Relaxed structures: BiSbSeTe2

In BiSbSeTe2, one Bi atom in 6 (next to 1 Se and 5 Te) was replaced by Mg, Ge or Pb. All runs used one cell of 30 atoms, in which the atoms and the lattice relaxed.

BiSbSeTe2 (P1), relaxed in PBE+D3(BJ):
30
Lattice="0.8284 4.2439 -7.3062 -10.0321 -2.1208 -0.0078 -0.8315 8.4952 7.3102" pbc="T T T"
Bi -7.377 4.248 -5.837
Bi -1.399 4.243 -5.068
Se -5.948 2.122 -4.412
Te -9.599 0.001 -3.59
Te -9.6 4.248 -3.589
Se -3.244 4.248 -2.795
Se -3.245 8.495 -2.793
Sb -7.657 2.121 -2.281
Sb -7.659 6.367 -2.28
Sb -1.977 2.124 -1.478
Sb -1.978 6.37 -1.476
Te -6.137 0.005 -0.872
Te -6.138 4.251 -0.871
Te -6.139 8.498 -0.869
Te -0.024 4.248 -0.053
Te -0.025 8.494 -0.052
Te -3.903 2.121 0.782
Te -3.904 6.367 0.783
Te -3.905 10.614 0.784
Bi -8.207 4.25 1.471
Bi -8.208 8.496 1.472
Bi -2.228 4.246 2.24
Bi -2.229 8.492 2.241
Se -6.778 2.125 2.895
Se -6.779 6.371 2.897
Te -10.429 4.25 3.719
Se -4.075 8.497 4.514
Sb -8.488 6.37 5.028
Sb -2.807 6.373 5.831
Te -0.855 8.497 7.255

Mg substituting for Bi (next to 1 Se and 5 Te) in BiSbSeTe2 (P1), 1 in 6, relaxed in PBE+D3(BJ):
30
Lattice="0.8129 4.2006 -7.2469 -9.9773 -2.1229 -0.0369 -0.7898 8.4285 7.2655" pbc="T T T"
Te 0.708 4.202 -7.201
Bi -7.312 4.181 -5.812
Mg -1.38 4.212 -4.977
Se -5.866 2.073 -4.402
Te 0.361 2.18 -3.621
Te 0.375 6.237 -3.603
Se -3.105 4.21 -2.883
Se -3.267 8.418 -2.765
Sb -7.604 2.084 -2.294
Sb -7.61 6.263 -2.291
Sb -1.941 2.127 -1.458
Sb -1.966 6.29 -1.501
Te -6.097 -0.031 -0.894
Te -6.065 4.173 -0.9
Te -6.108 8.407 -0.901
Te -0.003 4.213 -0.048
Te 0.007 8.418 -0.044
Te -3.798 2.003 0.835
Te -3.913 6.314 0.765
Te -3.777 10.642 0.858
Bi -8.11 4.201 1.448
Bi -8.132 8.402 1.445
Bi -2.262 4.182 2.216
Bi -2.228 8.436 2.224
Se -6.676 2.067 2.849
Se -6.725 6.308 2.898
Te -10.345 4.19 3.651
Se -4.059 8.443 4.498
Sb -8.513 6.315 4.994
Sb -2.75 6.355 5.825

Ge substituting for Bi (next to 1 Se and 5 Te) in BiSbSeTe2 (P1), 1 in 6, relaxed in PBE+D3(BJ):
30
Lattice="0.8141 4.1926 -7.2324 -9.9949 -2.1321 -0.045 -0.7758 8.4214 7.258" pbc="T T T"
Bi -7.307 4.174 -5.799
Ge -1.483 4.207 -4.977
Se -5.884 2.052 -4.393
Te 0.38 2.174 -3.616
Te 0.41 6.245 -3.595
Se -3.166 4.217 -2.896
Se -3.244 8.422 -2.742
Sb -7.633 2.07 -2.29
Sb -7.629 6.233 -2.278
Sb -1.902 2.097 -1.461
Sb -1.945 6.294 -1.508
Te -6.124 -0.056 -0.924
Te -6.036 4.137 -0.9
Te -6.102 8.415 -0.912
Te -0.067 0.012 0.018
Te 0.001 4.213 -0.042
Te 0.023 8.395 -0.041
Te -3.834 1.972 0.832
Te -3.912 6.318 0.752
Te -3.81 10.642 0.883
Bi -8.08 8.357 1.441
Bi -8.075 4.184 1.455
Bi -2.265 4.17 2.204
Bi -2.204 8.428 2.227
Se -6.672 2.061 2.854
Se -6.719 6.277 2.89
Te -10.358 4.156 3.643
Se -4.023 8.428 4.494
Sb -8.609 6.321 5.001
Sb -2.722 6.361 5.836

Pb substituting for Bi (next to 1 Se and 5 Te) in BiSbSeTe2 (P1), 1 in 6, relaxed in PBE+D3(BJ):
30
Lattice="0.8045 4.2127 -7.2949 -10.0531 -2.1417 -0.064 -0.7663 8.4598 7.3194" pbc="T T T"
Bi -7.386 4.174 -5.872
Pb -1.454 4.212 -5.065
Se -5.95 2.071 -4.451
Te -9.596 -0.044 -3.64
Te -9.597 4.202 -3.631
Se -3.241 8.447 -2.774
Se -3.277 4.245 -2.721
Sb -7.673 2.078 -2.328
Sb -7.678 6.297 -2.317
Sb -1.974 2.143 -1.457
Sb -1.957 6.319 -1.462
Te -6.154 -0.047 -0.936
Te -6.137 4.205 -0.914
Te -6.124 8.404 -0.925
Te -0.001 4.224 -0.044
Te 0.022 8.457 -0.032
Te -3.942 2.142 0.743
Te -3.898 6.349 0.793
Te -3.911 10.532 0.754
Bi -8.16 4.208 1.448
Bi -8.152 8.408 1.428
Bi -2.237 4.204 2.232
Bi -2.213 8.467 2.25
Se -6.749 2.076 2.852
Se -6.734 6.289 2.851
Te -10.418 4.197 3.656
Se -4.032 8.474 4.532
Sb -8.513 6.312 4.99
Sb -2.753 6.353 5.851
Te -10.788 6.315 7.179
